Relaxed structures: Ba2TaSnO6

In Ba2TaSnO6, every Sn atom was replaced by Ti, Ge or Pb. Each began in the structure of Ba2TaSnO6, and the atoms and the lattice relaxed within its symmetry.

Ba2TaSnO6 (P4/mmm), relaxed in MS-PBEl (VASP):
{"group": "P4/mmm", "cell": {"a": 4.18, "c": 8.516}, "sites": [["Ba", "2g", 0, 0, 0.2546], ["O", "2e", 0, 0.5, 0.5], ["O", "2f", 0, 0.5, 0], ["O", "2h", 0.5, 0.5, 0.2301], ["Sn", "1d", 0.5, 0.5, 0.5], ["Ta", "1c", 0.5, 0.5, 0]]}

Ba2TaTiO6 (P4/mmm), relaxed in r2SCAN (our DFT code):
{"group": "P4/mmm", "cell": {"a": 4.048, "c": 8.116}, "sites": [["Ba", "2g", 0, 0, 0.2633], ["O", "2e", 0, 0.5, 0.5], ["O", "2f", 0, 0.5, 0], ["O", "2h", 0.5, 0.5, 0.2465], ["Ta", "1c", 0.5, 0.5, 0], ["Ti", "1d", 0.5, 0.5, 0.5]]}

Ba2TaTiO6 (P4/mmm), relaxed in PBEsol (our DFT code):
{"group": "P4/mmm", "cell": {"a": 4.026, "c": 8.059}, "sites": [["Ba", "2g", 0, 0, 0.2636], ["O", "2e", 0, 0.5, 0.5], ["O", "2f", 0, 0.5, 0], ["O", "2h", 0.5, 0.5, 0.2481], ["Ta", "1c", 0.5, 0.5, 0], ["Ti", "1d", 0.5, 0.5, 0.5]]}

Ba2TaTiO6 (P4/mmm), relaxed in MS-PBEl (VASP):
{"group": "P4/mmm", "cell": {"a": 4.07, "c": 8.16}, "sites": [["Ba", "2g", 0, 0, 0.2624], ["O", "2e", 0, 0.5, 0.5], ["O", "2f", 0, 0.5, 0], ["O", "2h", 0.5, 0.5, 0.2466], ["Ta", "1c", 0.5, 0.5, 0], ["Ti", "1d", 0.5, 0.5, 0.5]]}

Ba2TaTiO6 (P4/mmm), relaxed in HSE06 (our DFT code):
{"group": "P4/mmm", "cell": {"a": 4.035, "c": 8.086}, "sites": [["Ba", "2g", 0, 0, 0.2624], ["O", "2e", 0, 0.5, 0.5], ["O", "2f", 0, 0.5, 0], ["O", "2h", 0.5, 0.5, 0.2474], ["Ta", "1c", 0.5, 0.5, 0], ["Ti", "1d", 0.5, 0.5, 0.5]]}

Ba2TaGeO6 (P4/mmm), unstable to distortion according to a learned potential, relaxed in PBEsol (our DFT code):
{"group": "P4/mmm", "cell": {"a": 4.033, "c": 8.249}, "sites": [["Ba", "2g", 0, 0, 0.2654], ["Ge", "1d", 0.5, 0.5, 0.5], ["O", "2e", 0, 0.5, 0.5], ["O", "2f", 0, 0.5, 0], ["O", "2h", 0.5, 0.5, 0.2384], ["Ta", "1c", 0.5, 0.5, 0]]}

Ba2TaGeO6 (P4/mmm), unstable to distortion according to a learned potential, relaxed in MS-PBEl (VASP):
{"group": "P4/mmm", "cell": {"a": 4.069, "c": 8.43}, "sites": [["Ba", "2g", 0, 0, 0.2661], ["Ge", "1d", 0.5, 0.5, 0.5], ["O", "2e", 0, 0.5, 0.5], ["O", "2f", 0, 0.5, 0], ["O", "2h", 0.5, 0.5, 0.234], ["Ta", "1c", 0.5, 0.5, 0]]}

Ba2TaGeO6 (P4/mmm), unstable to distortion according to a learned potential, relaxed in HSE06 (our DFT code):
{"group": "P4/mmm", "cell": {"a": 4.038, "c": 8.335}, "sites": [["Ba", "2g", 0, 0, 0.2659], ["Ge", "1d", 0.5, 0.5, 0.5], ["O", "2e", 0, 0.5, 0.5], ["O", "2f", 0, 0.5, 0], ["O", "2h", 0.5, 0.5, 0.2356], ["Ta", "1c", 0.5, 0.5, 0]]}

Ba2TaPbO6 (P4/mmm), unstable to distortion according to a learned potential, relaxed in r2SCAN (our DFT code):
{"group": "P4/mmm", "cell": {"a": 4.221, "c": 8.676}, "sites": [["Ba", "2g", 0, 0, 0.2538], ["O", "2e", 0, 0.5, 0.5], ["O", "2f", 0, 0.5, 0], ["O", "2h", 0.5, 0.5, 0.2222], ["Pb", "1d", 0.5, 0.5, 0.5], ["Ta", "1c", 0.5, 0.5, 0]]}

Ba2TaPbO6 (P4/mmm), unstable to distortion according to a learned potential, relaxed in PBEsol (our DFT code):
{"group": "P4/mmm", "cell": {"a": 4.204, "c": 8.619}, "sites": [["Ba", "2g", 0, 0, 0.2536], ["O", "2e", 0, 0.5, 0.5], ["O", "2f", 0, 0.5, 0], ["O", "2h", 0.5, 0.5, 0.2236], ["Pb", "1d", 0.5, 0.5, 0.5], ["Ta", "1c", 0.5, 0.5, 0]]}

Ba2TaPbO6 (P4/mmm), unstable to distortion according to a learned potential, relaxed in MS-PBEl (VASP):
{"group": "P4/mmm", "cell": {"a": 4.252, "c": 8.759}, "sites": [["Ba", "2g", 0, 0, 0.2532], ["O", "2e", 0, 0.5, 0.5], ["O", "2f", 0, 0.5, 0], ["O", "2h", 0.5, 0.5, 0.2206], ["Pb", "1d", 0.5, 0.5, 0.5], ["Ta", "1c", 0.5, 0.5, 0]]}

Ba2TaPbO6 (P4/mmm), unstable to distortion according to a learned potential, relaxed in HSE06 (our DFT code):
{"group": "P4/mmm", "cell": {"a": 4.212, "c": 8.678}, "sites": [["Ba", "2g", 0, 0, 0.254], ["O", "2e", 0, 0.5, 0.5], ["O", "2f", 0, 0.5, 0], ["O", "2h", 0.5, 0.5, 0.2215], ["Pb", "1d", 0.5, 0.5, 0.5], ["Ta", "1c", 0.5, 0.5, 0]]}

Ba2TaGeO6 (P4/mmm), held on the lattice of Ba2TaSnO6, relaxed in r2SCAN (our DFT code):
{"group": "P4/mmm", "cell": {"a": 4.153, "c": 8.417}, "sites": [["Ba", "2g", 0, 0, 0.2667], ["Ge", "1d", 0.5, 0.5, 0.5], ["O", "2e", 0, 0.5, 0.5], ["O", "2f", 0, 0.5, 0], ["O", "2h", 0.5, 0.5, 0.2328], ["Ta", "1c", 0.5, 0.5, 0]]}

Ba2TaGeO6 (P4/mmm), held on the lattice of Ba2TaSnO6, relaxed in PBEsol (our DFT code):
{"group": "P4/mmm", "cell": {"a": 4.137, "c": 8.397}, "sites": [["Ba", "2g", 0, 0, 0.2671], ["Ge", "1d", 0.5, 0.5, 0.5], ["O", "2e", 0, 0.5, 0.5], ["O", "2f", 0, 0.5, 0], ["O", "2h", 0.5, 0.5, 0.2338], ["Ta", "1c", 0.5, 0.5, 0]]}

Ba2TaGeO6 (P4/mmm), held on the lattice of Ba2TaSnO6, relaxed in MS-PBEl (VASP):
{"group": "P4/mmm", "cell": {"a": 4.18, "c": 8.516}, "sites": [["Ba", "2g", 0, 0, 0.2674], ["Ge", "1d", 0.5, 0.5, 0.5], ["O", "2e", 0, 0.5, 0.5], ["O", "2f", 0, 0.5, 0], ["O", "2h", 0.5, 0.5, 0.2303], ["Ta", "1c", 0.5, 0.5, 0]]}

Ba2TaGeO6 (P4/mmm), held on the lattice of Ba2TaSnO6, relaxed in HSE06 (our DFT code):
{"group": "P4/mmm", "cell": {"a": 4.144, "c": 8.435}, "sites": [["Ba", "2g", 0, 0, 0.2678], ["Ge", "1d", 0.5, 0.5, 0.5], ["O", "2e", 0, 0.5, 0.5], ["O", "2f", 0, 0.5, 0], ["O", "2h", 0.5, 0.5, 0.2312], ["Ta", "1c", 0.5, 0.5, 0]]}
